Relaxed structures: LaLu5IrSe2

In LaLu5IrSe2, every Lu atom was replaced by Y, Ce, Sm or Gd. Each began in the structure of LaLu5IrSe2, and the atoms and the lattice relaxed within its symmetry.

LaLu5IrSe2 (Amm2), unstable to distortion according to a learned potential, relaxed in PBEsol:
{"group": "Amm2", "cell": {"a": 3.788, "b": 14.275, "c": 7.697}, "sites": [["Ir", "2a", 0, 0, 0.0358], ["La", "2b", 0.5, 0, 0.743], ["Lu", "2a", 0, 0, 0.3962], ["Lu", "4d", 0, 0.201, 0.7923], ["Lu", "4e", 0.5, 0.1267, 0.1254], ["Se", "4e", 0.5, 0.1782, 0.4948]]}

LaY5IrSe2 (Amm2), unstable to distortion according to a learned potential, relaxed in r2SCAN:
{"group": "Amm2", "cell": {"a": 3.959, "b": 14.786, "c": 7.901}, "sites": [["Ir", "2a", 0, 0, 0.0404], ["La", "2b", 0.5, 0, 0.7486], ["Se", "4e", 0.5, 0.1797, 0.4925], ["Y", "2a", 0, 0, 0.4043], ["Y", "4d", 0, 0.2002, 0.7885], ["Y", "4e", 0.5, 0.124, 0.1224]]}

LaCe5IrSe2 (Amm2), relaxed in r2SCAN:
{"group": "Amm2", "cell": {"a": 3.742, "b": 14.427, "c": 8.324}, "sites": [["Ce", "2a", 0, 0, 0.5821], ["Ce", "4d", 0, 0.2158, 0.2155], ["Ce", "4e", 0.5, 0.1281, 0.8733], ["Ir", "2a", 0, 0, 0.9775], ["La", "2b", 0.5, 0, 0.2569], ["Se", "4e", 0.5, 0.1668, 0.503]]}

LaGd5IrSe2 (Amm2), spin-polarized, relaxed in r2SCAN:
{"group": "Amm2", "cell": {"a": 4.014, "b": 14.588, "c": 8.054}, "sites": [["Gd", "2a", 0, 0, 0.4072], ["Gd", "4d", 0, 0.2088, 0.7932], ["Gd", "4e", 0.5, 0.1222, 0.1269], ["Ir", "2a", 0, 0, 0.0059], ["La", "2b", 0.5, 0, 0.7457], ["Se", "4e", 0.5, 0.175, 0.5005]]}

LaSm5IrSe2 (Amm2), held on the lattice of LaLu5IrSe2, spin-polarized, relaxed in PBEsol:
{"group": "Amm2", "cell": {"a": 3.788, "b": 14.275, "c": 7.697}, "sites": [["Ir", "2a", 0, 0, 0.0195], ["La", "2b", 0.5, 0, 0.7421], ["Se", "4e", 0.5, 0.1672, 0.4993], ["Sm", "2a", 0, 0, 0.4132], ["Sm", "4d", 0, 0.2108, 0.7912], ["Sm", "4e", 0.5, 0.1316, 0.1221]]}
